Relaxed structures: LiAgBi2Se4

One point defect at a time was put into LiAgBi2Se4: Ag-on-Li antisite; Ag-on-Bi antisite (site 1 of 2); Bi vacancy (site 2 of 2). The perfect cell has 32 atoms. Its lattice was held, and the atoms relaxed.

A neutral Ag-on-Li antisite in LiAgBi2Se4 (P2/m), 32-atom cell, relaxed in r2SCAN:
{"group": "C2/m", "cell": {"a": 16.335, "b": 8.296, "c": 11.652, "beta": 91.02}, "sites": [["Ag", "2a", 0, 0, 0], ["Ag", "8j", 0.126, 0.2505, 0.7489], ["Bi", "2c", 0, 0, 0.5], ["Bi", "2d", 0, 0.5, 0.5], ["Bi", "4i", 0.2487, 0.5, 0.9998], ["Bi", "8j", 0.1243, 0.2506, 0.2494], ["Li", "2b", 0, 0.5, 0], ["Li", "4i", 0.2499, 0.5, 0.4998], ["Se", "4i", 0.004, 0.5, 0.7532], ["Se", "4i", 0.0056, 0, 0.7546], ["Se", "4i", 0.2467, 0.5, 0.7465], ["Se", "4i", 0.2477, 0, 0.7458], ["Se", "8j", 0.121, 0.2538, 0.9958], ["Se", "8j", 0.1289, 0.2498, 0.5022]]}

A neutral Ag-on-Li antisite in LiAgBi2Se4 (P2/m), 32-atom cell, relaxed in PBEsol:
{"group": "C2/m", "cell": {"a": 16.051, "b": 8.22, "c": 11.491, "beta": 91.65}, "sites": [["Ag", "2a", 0, 0, 0], ["Ag", "8j", 0.1264, 0.2505, 0.7485], ["Bi", "2c", 0, 0, 0.5], ["Bi", "2d", 0, 0.5, 0.5], ["Bi", "4i", 0.2488, 0.5, 0.9998], ["Bi", "8j", 0.124, 0.2503, 0.2491], ["Li", "2b", 0, 0.5, 0], ["Li", "4i", 0.25, 0.5, 0.5001], ["Se", "4i", 0.0067, 0.5, 0.7552], ["Se", "4i", 0.0087, 0, 0.7573], ["Se", "4i", 0.2443, 0.5, 0.7446], ["Se", "4i", 0.2456, 0, 0.7444], ["Se", "8j", 0.1189, 0.2519, 0.9929], ["Se", "8j", 0.1307, 0.2497, 0.5045]]}

A neutral Ag-on-Bi antisite (site 1 of 2) in LiAgBi2Se4 (P2/m), 32-atom cell, relaxed in r2SCAN:
{"group": "C2/m", "cell": {"a": 16.335, "b": 8.296, "c": 11.652, "beta": 91.02}, "sites": [["Ag", "2a", 0, 0, 0], ["Ag", "2c", 0, 0, 0.5], ["Ag", "2d", 0, 0.5, 0.5], ["Ag", "4i", 0.2415, 0.5, 0.0004], ["Bi", "2b", 0, 0.5, 0], ["Bi", "4i", 0.2492, 0.5, 0.503], ["Bi", "8j", 0.1222, 0.2453, 0.7527], ["Li", "8j", 0.126, 0.2418, 0.2471], ["Se", "4i", 0.0023, 0, 0.2689], ["Se", "4i", 0.0053, 0.5, 0.2507], ["Se", "4i", 0.2457, 0, 0.2459], ["Se", "4i", 0.2474, 0.5, 0.2467], ["Se", "8j", 0.1222, 0.2607, 0.495], ["Se", "8j", 0.1231, 0.2366, 0.0027]]}

A neutral Ag-on-Bi antisite (site 1 of 2) in LiAgBi2Se4 (P2/m), 32-atom cell, relaxed in PBEsol:
{"group": "C2/m", "cell": {"a": 16.051, "b": 8.22, "c": 11.491, "beta": 91.65}, "sites": [["Ag", "2a", 0, 0, 0], ["Ag", "2c", 0, 0, 0.5], ["Ag", "2d", 0, 0.5, 0.5], ["Ag", "4i", 0.2404, 0.5, 0.0007], ["Bi", "2b", 0, 0.5, 0], ["Bi", "4i", 0.2497, 0.5, 0.503], ["Bi", "8j", 0.1224, 0.2457, 0.7525], ["Li", "8j", 0.1256, 0.2437, 0.2476], ["Se", "4i", 0.0049, 0, 0.2689], ["Se", "4i", 0.0069, 0.5, 0.2538], ["Se", "4i", 0.245, 0, 0.242], ["Se", "4i", 0.2451, 0.5, 0.2445], ["Se", "8j", 0.1196, 0.2587, 0.4938], ["Se", "8j", 0.1242, 0.2324, 0.0049]]}

A neutral Bi vacancy (site 2 of 2) in LiAgBi2Se4 (P2/m), 32-atom cell, relaxed in r2SCAN:
{"group": "C2/m", "cell": {"a": 16.335, "b": 8.296, "c": 11.652, "beta": 91.02}, "sites": [["Ag", "8j", 0.1255, 0.2447, 0.2476], ["Bi", "2b", 0, 0.5, 0], ["Bi", "4i", 0.2486, 0.5, 0.5027], ["Bi", "8j", 0.1205, 0.241, 0.7627], ["Li", "2c", 0, 0, 0.5], ["Li", "2d", 0, 0.5, 0.5], ["Li", "4i", 0.2383, 0.5, 0.9997], ["Se", "4i", 0.0018, 0, 0.2665], ["Se", "4i", 0.009, 0.5, 0.252], ["Se", "4i", 0.2424, 0, 0.2482], ["Se", "4i", 0.2493, 0.5, 0.2426], ["Se", "8j", 0.1221, 0.2563, 0.4954], ["Se", "8j", 0.13, 0.2578, 0.0015]]}

A neutral Bi vacancy (site 2 of 2) in LiAgBi2Se4 (P2/m), 32-atom cell, relaxed in PBEsol:
{"group": "C2/m", "cell": {"a": 16.051, "b": 8.22, "c": 11.491, "beta": 91.65}, "sites": [["Ag", "8j", 0.1249, 0.2453, 0.2473], ["Bi", "2b", 0, 0.5, 0], ["Bi", "4i", 0.2494, 0.5, 0.5018], ["Bi", "8j", 0.1212, 0.2419, 0.7616], ["Li", "2c", 0, 0, 0.5], ["Li", "2d", 0, 0.5, 0.5], ["Li", "4i", 0.2423, 0.5, 0.9981], ["Se", "4i", 0.0052, 0, 0.2678], ["Se", "4i", 0.0104, 0.5, 0.2545], ["Se", "4i", 0.2404, 0, 0.2449], ["Se", "4i", 0.2447, 0.5, 0.2427], ["Se", "8j", 0.1203, 0.2557, 0.4935], ["Se", "8j", 0.1327, 0.2587, 0.0051]]}
